Relaxed structures: Fe4IrAl5

Biaxial strain was applied to Fe4IrAl5 in the (001) plane. Positive strain is tensile. The atoms and the rest of the lattice relaxed, so that the only stress is the imposed one.

Fe4IrAl5 (P4/mmm), -1.6% biaxial strain in the (001) plane, spin-polarized, relaxed in PBEsol (VASP):
{"group": "P4/mmm", "cell": {"a": 2.837, "c": 14.538}, "sites": [["Al", "1d", 0.5, 0.5, 0.5], ["Al", "2h", 0.5, 0.5, 0.11], ["Al", "2h", 0.5, 0.5, 0.3033], ["Fe", "2g", 0, 0, 0.2066], ["Fe", "2g", 0, 0, 0.4016], ["Ir", "1a", 0, 0, 0]]}

Fe4IrAl5 (P4/mmm), -0.8% biaxial strain in the (001) plane, spin-polarized, relaxed in PBEsol (VASP):
{"group": "P4/mmm", "cell": {"a": 2.86, "c": 14.423}, "sites": [["Al", "1d", 0.5, 0.5, 0.5], ["Al", "2h", 0.5, 0.5, 0.11], ["Al", "2h", 0.5, 0.5, 0.3034], ["Fe", "2g", 0, 0, 0.2068], ["Fe", "2g", 0, 0, 0.4016], ["Ir", "1a", 0, 0, 0]]}

Fe4IrAl5 (P4/mmm), +0.8% biaxial strain in the (001) plane, spin-polarized, relaxed in PBEsol (VASP):
{"group": "P4/mmm", "cell": {"a": 2.906, "c": 14.207}, "sites": [["Al", "1d", 0.5, 0.5, 0.5], ["Al", "2h", 0.5, 0.5, 0.11], ["Al", "2h", 0.5, 0.5, 0.3038], ["Fe", "2g", 0, 0, 0.2075], ["Fe", "2g", 0, 0, 0.4018], ["Ir", "1a", 0, 0, 0]]}

Fe4IrAl5 (P4/mmm), +1.6% biaxial strain in the (001) plane, spin-polarized, relaxed in PBEsol (GPAW) (doubtful):
{"group": "P4/mmm", "cell": {"a": 2.937, "c": 14.143}, "sites": [["Al", "1d", 0.5, 0.5, 0.5], ["Al", "2h", 0.5, 0.5, 0.1096], ["Al", "2h", 0.5, 0.5, 0.3038], ["Fe", "2g", 0, 0, 0.2076], ["Fe", "2g", 0, 0, 0.4019], ["Ir", "1a", 0, 0, 0]]}
